Relaxed structures: Mg2CdZnO4

The Zn and Cd atoms of Mg2CdZnO4 were arranged in different patterns on the sites that they share. All patterns used one cell of 24 atoms with 6 of these sites, and the atoms and the lattice relaxed.

Mg2CdZnO4 (Cm), relaxed in PBEsol:
{"group": "Cm", "cell": {"a": 10.739, "b": 6.183, "c": 7.587, "beta": 90.1}, "sites": [["Cd", "2a", 0.1666, 0.5, 0.334], ["Cd", "2a", 0.1671, 0, 0.3397], ["Cd", "2a", 0.4988, 0, 0.9922], ["Mg", "4b", 0.0828, 0.2478, 0.6703], ["Mg", "4b", 0.2511, 0.2499, 0.9937], ["Mg", "4b", 0.4159, 0.2518, 0.336], ["O", "2a", 0.1677, 0, 0.8329], ["O", "2a", 0.1724, 0.5, 0.8264], ["O", "2a", 0.3337, 0, 0.1684], ["O", "2a", 0.3376, 0.5, 0.1601], ["O", "2a", 0.4942, 0.5, 0.5059], ["O", "2a", 0.495, 0, 0.507], ["O", "4b", 0.0795, 0.2386, 0.1575], ["O", "4b", 0.2571, 0.2506, 0.5165], ["O", "4b", 0.4138, 0.2616, 0.8259], ["Zn", "2a", 0.3338, 0, 0.6683], ["Zn", "2a", 0.334, 0.5, 0.6688], ["Zn", "2a", 0.4986, 0.5, 0.9966]]}
